Relaxed structures: Ge4SeS3

In Ge4SeS3, one Ge atom in 16 (site 1 of 3) was replaced by C, Ga or In. All runs used one cell of 32 atoms, in which the atoms and the lattice relaxed.

Ge4SeS3 (Cm), relaxed in PBE:
{"group": "Cm", "cell": {"a": 11.235, "b": 7.693, "c": 4.04, "beta": 94.11}, "sites": [["Ge", "2a", 0.006, 0.5, 0.9784], ["Ge", "2a", 0.4998, 0.5, 0.9771], ["Ge", "4b", 0.2578, 0.2568, 0.4911], ["S", "2a", 0.2356, 0.5, 0.0541], ["S", "4b", 0.4826, 0.2505, 0.562], ["Se", "2a", 0.2376, 0, 0.0445]]}

C substituting for Ge (site 1 of 3) in Ge4SeS3 (Cm), 1 in 16, relaxed in PBE:
32
Lattice="3.647 2.1056 8.7848 1.7581 -7.2562 -4.3924 7.0299 4.0587 -8.5929" pbc="T T T"
Ge 7.251 -1.954 -8.485
Ge 8.88 0.788 -8.393
S 5.383 -3.127 -7.454
S 7.047 -0.011 -6.958
S 10.588 -0.416 -6.724
Ge 3.671 -4.152 -4.162
Ge 7.339 2.106 -4.093
Ge 5.476 -1.143 -4.007
Ge 10.528 2.146 -4
Ge 8.695 -1.104 -3.779
S 1.737 -5.105 -3.093
S 5.388 1.075 -3.062
Se 3.398 -2.002 -2.748
S 8.919 0.958 -2.565
C 8.855 5.113 -2.536
Se 7.194 4.154 -2.376
S 10.339 4.227 -2.331
S 7.003 -2.084 -2.187
Ge 0.085 0.049 -0.044
Ge 5.198 -3.27 0.112
Ge 3.645 0.105 0.231
Ge 7.153 0.163 0.385
Ge 8.797 2.931 0.614
Ge 5.381 3.107 0.873
S 1.852 -1.094 1.299
Se 5.37 -1.207 1.644
S 3.449 1.991 1.849
Se 9.003 5.198 1.787
S 7.101 1.956 2.206
Ge 7.249 4.185 4.268
Ge 5.172 0.986 4.504
S 5.415 3.126 5.582

Ga substituting for Ge (site 1 of 3) in Ge4SeS3 (Cm), 1 in 16, relaxed in PBE:
32
Lattice="4.054 2.3406 7.0859 1.7672 -7.7421 -3.5429 7.961 4.5963 -6.975" pbc="T T T"
Ge 7.751 -1.996 -6.863
S 5.87 -3.173 -5.83
S 7.583 0.004 -5.377
Ge 6.057 -0.877 -3.615
Ge 4.191 2.42 -3.562
Ge 9.752 -0.873 -3.295
Ge 7.968 2.309 -3.32
Ge 3.853 -4.431 -3.23
S 7.837 -2.049 -2.282
S 6.008 1.268 -2.287
S 1.897 -5.494 -2.235
Se 7.907 4.565 -1.918
Se 3.75 -2.225 -1.8
S 9.616 1.163 -1.834
Ge 8.09 0.283 -0.072
Ge 2.11 -3.146 0.009
Ge 0.22 0.127 -0.046
Ge 6.184 3.57 -0.019
Ge 9.941 3.481 0.248
Ge 5.828 -3.265 0.317
Ge 3.911 0.151 0.313
S 2.012 -1.012 1.308
S 7.965 2.41 1.261
S 3.867 -4.301 1.374
Se 5.769 -1.042 1.743
Se 9.838 5.68 1.687
S 3.698 2.135 1.8
Ge 4.152 -2.002 3.552
Ga 2.237 1.291 3.674
Ge 5.908 1.279 3.86
S 4.03 0.098 4.917
S 5.78 3.337 5.286

In substituting for Ge (site 1 of 3) in Ge4SeS3 (Cm), 1 in 16, relaxed in PBE:
32
Lattice="3.889 2.2453 6.8561 1.9076 -7.7947 -3.428 7.7135 4.4534 -6.8073" pbc="T T T"
Ge 7.603 -2.206 -6.747
Ge 9.673 1.179 -6.708
S 5.747 -3.321 -5.522
S 7.664 -0.008 -5.389
Ge 5.862 -1.091 -3.35
Ge 3.842 -4.542 -3.33
Ge 9.613 -1.041 -3.297
Ge 7.688 2.138 -3.319
Ge 3.852 2.224 -3.316
Ge 11.654 2.238 -3.28
S 1.924 -5.596 -2.115
S 7.736 -2.215 -2.06
S 5.794 1.088 -2.094
S 9.622 1.092 -1.961
Se 3.878 -2.252 -1.896
Se 7.593 4.384 -1.863
Ge 0.037 0.021 -0.003
Ge 3.784 0.049 0.098
Ge 7.783 0.072 0.078
Ge 9.701 3.296 0.131
Ge 5.87 3.389 0.122
Ge 5.78 -3.333 0.19
S 1.912 -1.085 1.313
S 7.747 2.258 1.368
S 3.881 -4.303 1.457
Se 5.786 -1.065 1.532
S 3.738 2.158 1.523
Se 9.673 5.585 1.507
In 2.006 1.158 3.464
Ge 5.8 1.123 3.618
S 4.011 -0.037 4.885
S 5.843 3.373 4.935
